Crystal record: NaSnFe2F9 (C2/c)

The starting structure is that of NaPbFe2F9 (C2/c), with Pb replaced by Sn.

VASP relaxed the atoms and the lattice in PBE+U, with PBE PAW potentials (F, Na_pv, Fe_pv, Sn_d), a 520 eV cutoff, Gaussian smearing of 0.05 eV, U = 5.3 eV on Fe d and 4×4×3 k-points along the computed cell's own vectors. r2SCAN was run once at that geometry, with no U, from the same starting spins. The spins are collinear and spin–orbit coupling is left out, so no moment has an orbital part. An atom's moment is the part within a sphere round it, so the atoms' moments needn't add up to the cell's. In a test, such moments on V to Ni lay typically 0.2 to 0.4 μB from measured ordered moments. In a test, a search of spin orders like the one below ended with antiparallel spins for three in four known antiferromagnets, and with parallel ones for seven in eight ferromagnets.

Computing times, on virtual CPUs of a shared server
Method | k-points | Work | Runs | Total CPU time
PBE+U (VASP) | 4×4×3 | 1 cell of 26 atoms, relaxed | 6 | 7.7 h
r2SCAN (VASP) | 4×4×3 | 1 cell of 26 atoms, fixed geometry | 1 | 4.1 h
A total includes any relaxation, mostly from another method's geometry, and further runs for band edges, spin states, other properties or references, whose cells and meshes can differ.

The PBE+U formation energy is against the pure elements, each relaxed by the same method but with no U on Fe. It includes the fitted corrections of Wang et al. (2021) that the Materials Project uses: −0.462 eV for each F and −2.256 eV for each Fe. In a test on known compounds, such values lay typically 0.05 eV per atom from measured enthalpies, and over 0.18 in one case of ten. It doesn't show whether the crystal is stable against other compounds.

Net spin moment of the 26-atom cell: PBE+U gives 0.00 μB, r2SCAN gives 0.00 μB
Formation energy: PBE+U gives −2.705 eV/atom
Volume: PBE+U gives 13.90 Å³ per atom

In PBE+U the state given has antiparallel spins that cancel, and a gap at the computed k-points. Its spins started with sizes of 5 μB on Fe. The crystal was first relaxed from a start with parallel spins, and two other patterns of signs were then tried at that geometry. The lower lay 47 meV per atom of Fe below the first state, so it was relaxed in its turn and is the one given. The first had parallel spins, with a net moment of 20.00 μB for this cell. An order that wasn't tried may lie lower. The relaxation kept the symmetry of the atoms and their starting spins. Any distortions of under 0.02 Å were then averaged out.

The crystal is monoclinic (C2/c). Its 26-atom cell in fractional coordinates:
a, b, c = 7.283, 7.283, 7.688 Å; α, β, γ = 92.86°, 92.86°, 117.09°
F 0.8929 0.197 0.4595
F 0.1071 0.803 0.5405
F 0.803 0.1071 0.0405
F 0.197 0.8929 0.9595
F 0.0276 0.9724 0.25
F 0.9724 0.0276 0.75
F 0.8929 0.5124 0.2721
F 0.1071 0.4876 0.7279
F 0.4876 0.1071 0.2279
F 0.5124 0.8929 0.7721
F 0.2726 0.5578 0.4088
F 0.7274 0.4422 0.5912
F 0.4422 0.7274 0.0912
F 0.5578 0.2726 0.9088
F 0.7922 0.7094 0.9608
F 0.2078 0.2906 0.0392
F 0.2906 0.2078 0.5392
F 0.7094 0.7922 0.4608
Na 0 0.5 0
Na 0.5 0 0.5
Fe 0 0 0.5
Fe 0 0 0
Fe 0 0.5 0.5
Fe 0.5 0 0
Sn 0.501 0.499 0.25
Sn 0.499 0.501 0.75

Spin moments in μB, in the same order of atoms:
PBE+U: 0.01 0.01 −0.01 −0.01 0.00 0.00 −0.10 −0.10 0.10 0.10 −0.06 −0.06 0.06 0.06 −0.08 −0.08 0.08 0.08 0.00 0.00 4.41 −4.41 −4.41 4.41 0.00 0.00
r2SCAN: 0.01 0.01 −0.01 −0.01 0.00 0.00 −0.13 −0.13 0.13 0.13 −0.08 −0.08 0.08 0.08 −0.10 −0.10 0.10 0.10 0.00 0.00 4.25 −4.25 −4.26 4.26 0.00 0.00